Computed properties of LiCaAs (P4/nmm)

LiCaAs was derived from LiBeAs (P4/nmm) by replacing Be by Ca.

How was it computed?
r2SCAN: meta-GGA DFT (VASP), gave the structure
PBEsol: plane-wave DFT (Quantum ESPRESSO), relaxed for itself
PBEsol+SOC: plane-wave DFT (GPAW), at the r2SCAN geometry
PET-MAD-S 1.6: machine-learned potential, relaxed for itself

Computing times, on virtual CPUs of a shared Intel Xeon server
Method | k-points | One run
r2SCAN (VASP) | 6×6×4 | not given
r2SCAN (GPAW) | 6×6×4 | 2.2 min on 2 CPUs
PBEsol (Quantum ESPRESSO) | 6×6×4 | not given
PBEsol+SOC (GPAW) | 6×6×4 | 93 s on 2 CPUs
SCAN (GPAW) | 6×6×4 | 3.1 min on 2 CPUs
MS-B86bl (VASP) | 6×6×4 | not given
HSE06 (VASP) | 3×3×2 | not given
HSE03 (VASP) | 3×3×2 | not given
PET-MAD-S 1.6 | n/a | under 1 s on 1 CPU
One run is the wall time to compute the 6-atom cell from scratch, at fixed geometry with those k-points, plus any analysis of its bands, orbitals and charges, which differs between methods.

The cell's proportions changed by 27% as it relaxed. A machine-learned potential finds that this structure, once disturbed, distorts and gains at least 240 meV per atom.

Where are the atoms?
The crystal is tetragonal (P4/nmm). Its primitive cell in extended XYZ format, in Å:
6
Lattice="5.0765 0 0 0 5.0765 0 0 0 6.6053" pbc="T T T"
Li 2.538 0 2.729
Li 0 2.538 3.877
Ca 0 0 0
Ca 2.538 2.538 0
As 2.538 0 5.186
As 0 2.538 1.419

What does the calculation predict?
Property | r2SCAN | PBEsol | PBEsol+SOC | PET-MAD-S 1.6
Band gap (eV) | 1.67 | 1.19 | 1.09 | n/a
Formation energy (eV/atom) | −0.868 | −0.702 | n/a | −0.863
Volume per atom (Å³) | 28.37 | 27.39 | n/a | 28.14
Harmonic-mean electron mass (m_e) | 0.236 | 0.204 | n/a | n/a
Long-wavelength refractive index | n/a | 2.68 | n/a | n/a
Highest TO phonon at Γ (cm⁻¹) | n/a | 357 | n/a | 375

In r2SCAN the gap is indirect; the valence edge is mainly As p.

What is known of its stability?
At 0 K, PBEsol finds it unstable, with imaginary vibration at the zone centre (down to 138i cm⁻¹).